Relaxed structures: TiPd3Zn2

In TiPd3Zn2, a fraction x of the Ti atoms was replaced by Hf. Every composition used one cell of 12 atoms with 2 of these sites, and the atoms and the lattice relaxed.

TiPd3Zn2 (P4/mmm), spin-polarized, relaxed in HSE06:
{"group": "P4/mmm", "cell": {"a": 2.878, "c": 10.554}, "sites": [["Pd", "1d", 0.5, 0.5, 0.5], ["Pd", "2h", 0.5, 0.5, 0.1775], ["Ti", "1a", 0, 0, 0], ["Zn", "2g", 0, 0, 0.3394]]}

HfTiPd6Zn4 (I4/mmm), relaxed in PBEsol:
{"group": "I4/mmm", "cell": {"a": 4.087, "c": 20.845}, "sites": [["Hf", "2a", 0, 0, 0], ["Pd", "4d", 0, 0.5, 0.25], ["Pd", "8g", 0, 0.5, 0.092], ["Ti", "2b", 0, 0, 0.5], ["Zn", "4e", 0, 0, 0.1715], ["Zn", "4e", 0, 0, 0.329]]}

HfTiPd6Zn4 (I4/mmm), relaxed in r2SCAN+D3(BJ):
{"group": "I4/mmm", "cell": {"a": 4.133, "c": 20.402}, "sites": [["Hf", "2a", 0, 0, 0], ["Pd", "4d", 0, 0.5, 0.25], ["Pd", "8g", 0, 0.5, 0.0927], ["Ti", "2b", 0, 0, 0.5], ["Zn", "4e", 0, 0, 0.1719], ["Zn", "4e", 0, 0, 0.3287]]}

HfTiPd6Zn4 (I4/mmm), relaxed in HSE06:
{"group": "I4/mmm", "cell": {"a": 4.204, "c": 20.386}, "sites": [["Hf", "2a", 0, 0, 0], ["Pd", "4d", 0, 0.5, 0.25], ["Pd", "8g", 0, 0.5, 0.091], ["Ti", "2b", 0, 0, 0.5], ["Zn", "4e", 0, 0, 0.1717], ["Zn", "4e", 0, 0, 0.3292]]}

HfPd3Zn2 (P4/mmm), relaxed in HSE06:
{"group": "P4/mmm", "cell": {"a": 3.319, "c": 8.574}, "sites": [["Hf", "1a", 0, 0, 0], ["Pd", "1d", 0.5, 0.5, 0.5], ["Pd", "2h", 0.5, 0.5, 0.1734], ["Zn", "2g", 0, 0, 0.3448]]}
